Relaxed structures: HfSi2

The amount of Pb in HfSi2 was varied, by putting it in place of one Si atom (next to 4 Hf and 4 Si) in cells of 30, 12 and 6 atoms. In each cell the atoms and the lattice relaxed.

HfSi2 (Cmcm), relaxed in HSE06:
{"group": "Cmcm", "cell": {"a": 3.663, "b": 14.587, "c": 3.638}, "sites": [["Hf", "4c", 0, 0.1059, 0.25], ["Si", "4c", 0, 0.2504, 0.75], ["Si", "4c", 0, 0.4463, 0.25]]}

Pb substituting for Si (next to 4 Hf and 4 Si) in HfSi2 (Cmcm), 5% Pb, relaxed in r2SCAN:
30
Lattice="3.6922 0 7.3341 -7.3846 0 3.6671 -1.8461 -7.3557 -3.6671" pbc="T T T"
Si -3.692 -6.593 -0.917
Si -1.959 -3.677 -0.826
Hf -5.469 -5.86 0.926
Hf -1.853 -5.8 0.917
Si -3.718 -3.687 0.949
Si -0.031 -3.678 0.891
Si -1.865 -0.786 0.922
Si -7.389 -6.565 2.742
Si -0.021 -6.585 2.74
Hf -0.003 -1.559 2.743
Si -3.672 -6.585 2.761
Si -1.846 -3.673 2.75
Hf -3.689 -1.559 2.758
Hf -7.392 -1.495 2.816
Si -5.444 -3.668 2.862
Hf 1.777 -5.86 4.575
Hf -5.538 -5.803 4.584
Hf -1.839 -5.8 4.584
Si -3.661 -3.678 4.609
Si 0.025 -3.687 4.552
Si -5.538 -0.763 4.584
Si -1.827 -0.786 4.578
Si 1.853 -0.773 4.573
Si -5.633 -3.668 6.306
Si -1.734 -3.677 6.327
Si -3.688 -6.565 6.426
Hf 0 -1.553 6.417
Hf -3.685 -1.495 6.352
Pb -3.692 -3.684 8.251
Si -1.853 -0.773 8.262

Pb substituting for Si (next to 4 Hf and 4 Si) in HfSi2 (Cmcm), 5% Pb, relaxed in PBEsol:
30
Lattice="3.6851 0 7.3184 -7.3705 0 3.6593 -1.8426 -7.2398 -3.6592" pbc="T T T"
Si -3.685 -6.46 -0.915
Si -1.956 -3.62 -0.827
Hf -5.46 -5.777 0.923
Hf -1.85 -5.723 0.914
Si -3.713 -3.627 0.95
Si -0.035 -3.622 0.886
Si -1.863 -0.802 0.921
Si -0.02 -6.452 2.734
Si -7.375 -6.437 2.736
Si -1.843 -3.615 2.744
Hf -0.003 -1.521 2.735
Si -3.665 -6.452 2.755
Hf -7.379 -1.459 2.807
Hf -3.682 -1.521 2.753
Si -5.436 -3.611 2.857
Si 0.028 -3.627 4.539
Hf 1.775 -5.777 4.566
Hf -5.528 -5.728 4.574
Hf -1.836 -5.723 4.575
Si -3.651 -3.622 4.603
Si -5.528 -0.78 4.574
Si -1.822 -0.802 4.568
Si 1.849 -0.788 4.564
Si -5.62 -3.611 6.291
Si -1.73 -3.62 6.316
Hf -3.677 -1.459 6.341
Si -3.681 -6.437 6.413
Hf 0 -1.514 6.404
Pb -3.685 -3.625 8.233
Si -1.849 -0.788 8.244

Pb substituting for Si (next to 4 Hf and 4 Si) in HfSi2 (Cmcm), 5% Pb, relaxed in HSE06:
30
Lattice="3.7002 0 7.3235 -7.4014 0 3.6623 -1.8501 -7.35 -3.6618" pbc="T T T"
Si -3.701 -6.577 -0.915
Si -1.961 -3.673 -0.828
Hf -5.483 -5.851 0.925
Hf -1.857 -5.795 0.915
Si -3.725 -3.685 0.948
Si -0.031 -3.677 0.89
Si -1.869 -0.797 0.921
Si -0.021 -6.569 2.736
Si -7.406 -6.549 2.738
Si -1.85 -3.669 2.747
Hf -0.004 -1.559 2.739
Si -3.68 -6.569 2.757
Hf -3.697 -1.559 2.754
Hf -7.409 -1.497 2.811
Si -5.458 -3.664 2.857
Si 0.024 -3.685 4.545
Hf 1.782 -5.851 4.568
Hf -5.551 -5.799 4.578
Hf -1.844 -5.795 4.578
Si -3.67 -3.677 4.603
Si -5.551 -0.773 4.578
Si -1.832 -0.797 4.572
Si 1.857 -0.783 4.566
Si -5.644 -3.664 6.298
Si -1.74 -3.673 6.321
Hf -3.693 -1.497 6.345
Si -3.697 -6.549 6.417
Hf 0 -1.552 6.408
Pb -3.701 -3.683 8.239
Si -1.857 -0.783 8.25

Pb substituting for Si (next to 4 Hf and 4 Si) in HfSi2 (Cmcm), 12.5% Pb, relaxed in r2SCAN:
12
Lattice="3.7541 0.0001 -3.7269 -3.7541 -0.0001 -3.7269 -1.8768 7.3931 0" pbc="T T T"
Hf -0.076 1.504 -6.522
Si -1.872 3.691 -6.522
Si 1.876 0.77 -4.683
Si -3.758 3.702 -4.655
Si -0.003 3.702 -4.662
Hf -1.875 5.889 -4.739
Si -1.878 0.77 -4.634
Hf 0.073 1.505 -2.795
Pb -1.879 3.692 -2.795
Si -3.716 6.616 -2.795
Si -0.033 6.628 -2.795
Hf -1.875 5.889 -0.851

Pb substituting for Si (next to 4 Hf and 4 Si) in HfSi2 (Cmcm), 12.5% Pb, relaxed in PBEsol:
12
Lattice="3.7466 -0.0009 -3.7199 -3.7466 0.0009 -3.7199 -1.8751 7.2748 0" pbc="T T T"
Hf -0.076 1.468 -6.51
Si -1.868 3.631 -6.51
Si 1.872 0.784 -4.677
Si -0.005 3.642 -4.654
Hf -1.874 5.808 -4.732
Si -1.874 0.785 -4.623
Si -3.751 3.643 -4.646
Hf 0.072 1.468 -2.79
Pb -1.875 3.634 -2.79
Si -3.707 6.482 -2.79
Si -0.039 6.494 -2.79
Hf -1.874 5.808 -0.847

Pb substituting for Si (next to 4 Hf and 4 Si) in HfSi2 (Cmcm), 12.5% Pb, relaxed in HSE06:
12
Lattice="3.7599 -0.0002 -3.717 -3.7599 0.0002 -3.717 -1.8803 7.3917 0" pbc="T T T"
Hf -0.075 1.509 -6.505
Si -1.874 3.689 -6.505
Si 1.879 0.782 -4.672
Si -0.004 3.703 -4.65
Hf -1.878 5.884 -4.724
Si -1.881 0.783 -4.621
Si -3.764 3.703 -4.642
Hf 0.071 1.51 -2.788
Pb -1.881 3.688 -2.788
Si -3.722 6.602 -2.788
Si -0.033 6.614 -2.788
Hf -1.878 5.884 -0.851

Pb substituting for Si (next to 4 Hf and 4 Si) in HfSi2 (Cmcm), 25% Pb, relaxed in r2SCAN:
6
Lattice="0 0 3.8172 3.8467 0 0 1.9233 7.4918 0" pbc="T T T"
Hf 3.847 1.446 0.954
Pb 1.923 3.745 0.954
Si 3.847 6.738 0.954
Si 1.923 0.758 2.863
Si 3.847 3.739 2.863
Hf 1.923 6.05 2.863

Pb substituting for Si (next to 4 Hf and 4 Si) in HfSi2 (Cmcm), 25% Pb, relaxed in PBEsol:
6
Lattice="0 0 3.8046 3.8369 0 0 1.9184 7.3801 0" pbc="T T T"
Hf 3.837 1.417 0.951
Pb 1.918 3.688 0.951
Si 3.837 6.608 0.951
Si 1.918 0.775 2.853
Si 3.837 3.684 2.853
Hf 1.918 5.968 2.853

Pb substituting for Si (next to 4 Hf and 4 Si) in HfSi2 (Cmcm), 25% Pb, relaxed in HSE06:
6
Lattice="0 0 3.8029 3.8515 0 0 1.9258 7.4882 0" pbc="T T T"
Hf 3.852 1.455 0.951
Pb 1.926 3.74 0.951
Si 3.852 6.72 0.951
Si 1.926 0.772 2.852
Si 3.852 3.74 2.852
Hf 1.926 6.037 2.852
